Crystal record: Pb3CdTe4 (Amm2)

Pb3CdTe4 was built from Pb3CdS4 (Amm2; itself made from PbS by substitution) by replacing S by Te.

Method
The geometry is from r2SCAN+rVV10 (VASP, 450 eV cutoff) under symmetry constraints. Single-point runs followed with the hybrid HSE06 (VASP) and the hybrid B1WC (VASP). Values from rev-vdW-DF2 (Quantum ESPRESSO) follow a separate relaxation.

Computing times, on virtual CPUs of a shared Intel Xeon server
Method | k-points | One run
r2SCAN+rVV10 (VASP) | 3×6×6 | not given
rev-vdW-DF2 (Quantum ESPRESSO) | 3×6×6 | 4.5 min on 8 CPUs
r2SCAN+rVV10 (VASP, second run) | 3×6×6 | not given
B1WC (VASP) | 2×4×4 | not given
HSE06 (VASP) | 2×4×4 | not given
One run is the wall time to compute the 8-atom cell from scratch, at fixed geometry with those k-points, plus any analysis of its bands, orbitals and charges, which differs between methods. Semilocal runs correct the energies, forces and stresses of HSE06 (VASP) for a coarse k-mesh, and a single run's time leaves them out.

A machine-learned potential finds that this structure, once disturbed, distorts and gains at least 55 meV per atom. Spin-orbit coupling is left out of the properties listed below, though the crystal holds Pb and Te. B1WC is a global hybrid on the Wu-Cohen GGA, made for ferroelectric oxides. The HSE06 k-mesh is coarse, which can put its gap about 0.05 eV off.

Structure
The crystal is orthorhombic, Amm2 (No. 38), with a = 9.191 Å, b = 4.436 Å, c = 12.954 Å. Its sites are Te 4c (0.271, 0, 0.3729), 2b (1/2, 0, 0.6236), 2a (0, 0, 0.6414); Cd 2b (1/2, 0, 0.8426); Pb 4c (0.253, 0, 0.1366), 2a (0, 0, 0.8734). Cd has 5 Te at 2.84 to 3.08 Å.

Properties
Property | r2SCAN+rVV10 | HSE06 | rev-vdW-DF2 | B1WC
Band gap (eV) | 0.51 | 0.75 | 0.31 | 0.93
Formation energy (eV/atom) | −0.397 | n/a | −0.300 | n/a
Volume per atom (Å³) | 33.01 | n/a | 33.08 | n/a
Harmonic-mean electron mass (m_e) | 0.354 | 0.326 | n/a | n/a
Harmonic-mean hole mass (m_e) | 0.16 | 0.16 | n/a | n/a

In r2SCAN+rVV10 the gap is indirect; the valence edge is mainly Te p and Pb s; the conduction edge is mainly Cd s, Pb p and Te p.